Hexagonal CuGaBiI from first principles

This crystal was built from InGaBiCl (P63mc; itself made from GaSe by substitution) by replacing Cl by I, then replacing In by Cu.

Method
PBE: plane-wave DFT (GPAW), gave the structure
PET-OMAD-S: machine-learned potential, relaxed for itself

Computing times, on virtual CPUs of a shared server
Method | k-points | One run
PBE (GPAW) | 8×8×3 | 1.8 min on 2 CPUs
PET-OMAD-S | n/a | under 1 s on 1 CPU
One run is the wall time to compute the 8-atom cell from scratch, at fixed geometry with those k-points, plus any analysis of its bands, orbitals and charges, which differs between methods.

A machine-learned potential finds that this structure, once disturbed, distorts and gains at least 156 meV per atom. The density of states is a broadened average over interpolated bands, and can be 20% or more from the value at the Fermi level itself. The formation energy's elemental references include the I2 molecule.

Properties
Method | Formation energy (eV/atom) | Volume per atom (Å³) | Density of states at E_F (states/eV per atom)
PBE | 0.169 | 31.49 | 0.53
PET-OMAD-S | 0.206 | 29.31 | n/a

It has no band gap in PBE.

Stability
At 0 K, PET-OMAD-S finds a vibration that is very soft or unstable. In PBE it is unstable against its elements.

Structure
data_CuGaBiI
_symmetry_space_group_name_H-M 'P63mc'
_symmetry_Int_Tables_number 186
_cell_length_a 5.018
_cell_length_b 5.018
_cell_length_c 11.553
_cell_angle_alpha 90
_cell_angle_beta 90
_cell_angle_gamma 120
loop_
_atom_site_label
_atom_site_fract_x
_atom_site_fract_y
_atom_site_fract_z
I1 0.6667 0.3333 0.4041
Ga1 0.3333 0.6667 0.3441
Cu1 0.3333 0.6667 0.1331
Bi1 0.6667 0.3333 0.1187